LiIrAs2O6 (R3)

This crystal was built from LiIrBi2O6 (R3) by replacing Bi by As.

Our DFT code relaxed the cell in r2SCAN, with our DFT code's soft PAW datasets, plane waves to 500 eV, Gaussian smearing of 0.1 eV. A copy was also relaxed with the hybrid HSE06 (our DFT code) and PBEsol (our DFT code).

Computing times, on virtual CPUs of a shared AMD EPYC server
Method | k-points | One run
r2SCAN (our DFT code) | 7×7×7 | 89 s on 1 CPU
PBEsol (our DFT code) | 7×7×7 | 58 s on 1 CPU
r2SCAN+rVV10 (our DFT code) | 7×7×7 | 47 s on 1 CPU
TM (VASP) | 7×7×7 | not given
HSE06 (our DFT code) | 7×7×7 | 82 s on 6 CPUs
HSE06 (VASP) | 4×4×4 | not given
One run is the wall time to compute the 10-atom cell from scratch, at fixed geometry with those k-points, plus any analysis of its bands, orbitals and charges, which differs between methods.

The cell's proportions changed by 25% as it relaxed. Relaxed with PBEsol (VASP) in place of PBEsol (our DFT code), this cell has proportions that differ by 3%, so its geometry is uncertain. Spin-orbit coupling is left out of the properties listed below, though the crystal holds Ir.

data_LiIrAs2O6
_symmetry_space_group_name_H-M 'R3'
_symmetry_Int_Tables_number 146
_cell_length_a 5.08
_cell_length_b 5.08
_cell_length_c 16.453
_cell_angle_alpha 90
_cell_angle_beta 90
_cell_angle_gamma 120
loop_
_atom_site_label
_atom_site_fract_x
_atom_site_fract_y
_atom_site_fract_z
Li1 0 0 0.9647
O1 0.2926 0.3183 0.2665
O2 0.3259 0.0147 0.1379
Ir1 0 0 0.5333
As1 0 0 0.2167
As2 0 0 0.7575

Property | Method and value
Band gap (eV) | r2SCAN gives 1.34, HSE06 gives 2.67, PBEsol gives 0.80
Formation energy (eV/atom) | r2SCAN gives −1.228, HSE06 gives −1.169, PBEsol gives −1.188
Volume per atom (Å³) | r2SCAN gives 12.26, HSE06 gives 13.03, PBEsol gives 11.86
Bulk modulus (GPa) | HSE06 gives 35, PBEsol gives 37

In r2SCAN the gap is nearly direct; the valence edge is mainly Ir d and O p. In VASP, PBEsol gives a volume per atom of 11.57 Å³ (while in our DFT code it gives 11.86 Å³). LDA in the program VASP disagrees on the volume per atom, giving 10.89 Å³. Local-orbital vdW-DF-C09 in the program SIESTA has no result, as it relaxes the crystal to another structure.

At 0 K, r2SCAN finds no imaginary vibration at the zone centre.